Relaxed structures: Zr4TiN5

One point defect at a time was put into Zr4TiN5: Zr vacancy; N interstitial. The perfect cell has 30 atoms. Its lattice was held, and the atoms relaxed.

Zr4TiN5 (I4/m), relaxed in PBEsol:
{"group": "I4/m", "cell": {"a": 7.1, "c": 4.504}, "sites": [["N", "2b", 0, 0, 0.5], ["N", "8h", 0.0982, 0.2937, 0], ["Ti", "2a", 0, 0, 0], ["Zr", "8h", 0.1009, 0.2985, 0.5]]}

A neutral Zr vacancy in Zr4TiN5 (I4/m), 30-atom cell, relaxed in r2SCAN:
29
Lattice="0 7.1538 0 7.1538 0 0 -3.5769 -3.5769 -6.8058" pbc="T T T"
Ti -0.032 -0.055 -4.654
Zr 4.351 -1.467 -4.588
Zr 2.843 1.445 -4.618
Zr -1.424 2.891 -4.597
Zr 1.406 4.336 -4.581
N 2.112 -0.694 -4.528
N -2.115 0.716 -4.53
N 0.711 2.106 -4.521
N 3.57 3.571 -4.545
N -0.696 -2.098 -4.445
N 2.881 1.479 -2.361
N -0.007 -0.005 -2.261
N 5.689 2.883 -2.278
N 1.462 4.293 -2.275
N 4.288 5.683 -2.284
Zr 2.153 -0.686 -2.209
Zr 4.982 0.759 -2.224
Zr 0.774 2.11 -2.218
Ti 3.545 3.522 -2.152
Zr -0.734 5.022 -2.188
Ti 0.162 0.077 0
N 5.162 0.671 0
N 0.62 2.104 0
Zr 5.57 2.811 0
N 3.584 3.647 0
Zr 1.482 4.149 0
N 6.45 5.027 0
Zr 4.252 5.849 0
N 2.068 6.377 0

A neutral Zr vacancy in Zr4TiN5 (I4/m), 30-atom cell, relaxed in PBEsol:
29
Lattice="0 7.1005 0 7.1005 0 0 -3.5502 -3.5502 -6.7561" pbc="T T T"
Ti -0.027 -0.047 -4.609
Zr 2.829 1.433 -4.576
Zr -1.416 2.871 -4.559
Zr 4.308 -1.451 -4.548
N 2.087 -0.689 -4.495
N -2.09 0.708 -4.497
N 0.702 2.086 -4.491
N 3.543 3.547 -4.513
Zr 1.398 4.294 -4.543
N -0.69 -2.076 -4.426
N 2.86 1.475 -2.33
N 5.638 2.862 -2.261
N 1.46 4.258 -2.259
N 4.253 5.636 -2.265
Zr 2.134 -0.679 -2.197
N -0.007 -0.003 -2.244
Zr 4.948 0.744 -2.213
Zr 0.758 2.099 -2.208
Zr -0.721 4.983 -2.18
Ti 3.523 3.504 -2.147
Ti 0.143 0.064 0
N 5.119 0.667 0
N 0.623 2.08 0
Zr 5.544 2.795 0
N 3.554 3.61 0
Zr 1.461 4.13 0
N 6.403 4.996 0
Zr 4.224 5.79 0
N 2.056 6.339 0

A neutral N interstitial in Zr4TiN5 (I4/m), 30-atom cell, relaxed in r2SCAN:
{"group": "P-1", "cell": {"a": 7.154, "b": 7.154, "c": 8.48, "alpha": 114.95, "beta": 114.95, "gamma": 90.0}, "sites": [["N", "2i", 0.0045, 0.973, 0.913], ["N", "2i", 0.0683, 0.4656, 0.3358], ["N", "2i", 0.1332, 0.9323, 0.6612], ["N", "2i", 0.2026, 0.409, 0.9996], ["N", "2i", 0.263, 0.8694, 0.335], ["N", "2i", 0.337, 0.338, 0.679], ["N", "2i", 0.3942, 0.7948, 0.0006], ["N", "2i", 0.4605, 0.2623, 0.3311], ["Ti", "1e", 0.5, 0.5, 0], ["Ti", "2i", 0.195, 0.1912, 0.3679], ["Zr", "2i", 0.0334, 0.2294, 0.6663], ["Zr", "2i", 0.0979, 0.7106, 0.9999], ["Zr", "2i", 0.2308, 0.635, 0.666], ["Zr", "2i", 0.3147, 0.1117, 0.0004], ["Zr", "2i", 0.3682, 0.5625, 0.3332], ["Zr", "2i", 0.4411, 0.0336, 0.6659]]}

A neutral N interstitial in Zr4TiN5 (I4/m), 30-atom cell, relaxed in PBEsol:
{"group": "P-1", "cell": {"a": 7.1, "b": 7.1, "c": 8.417, "alpha": 114.95, "beta": 114.95, "gamma": 90.0}, "sites": [["N", "2i", 0.0016, 0.9711, 0.9119], ["N", "2i", 0.0691, 0.4645, 0.3362], ["N", "2i", 0.1318, 0.9318, 0.6619], ["N", "2i", 0.2036, 0.4087, 0.9995], ["N", "2i", 0.2637, 0.8714, 0.3357], ["N", "2i", 0.3379, 0.3388, 0.6799], ["N", "2i", 0.3955, 0.7941, 0.0004], ["N", "2i", 0.4608, 0.2637, 0.3332], ["Ti", "1e", 0.5, 0.5, 0], ["Ti", "2i", 0.1952, 0.1905, 0.3691], ["Zr", "2i", 0.0338, 0.2303, 0.6668], ["Zr", "2i", 0.0976, 0.7093, 0.0001], ["Zr", "2i", 0.2309, 0.6347, 0.6662], ["Zr", "2i", 0.3137, 0.1105, 0.0019], ["Zr", "2i", 0.3673, 0.5636, 0.3326], ["Zr", "2i", 0.4396, 0.0341, 0.6665]]}
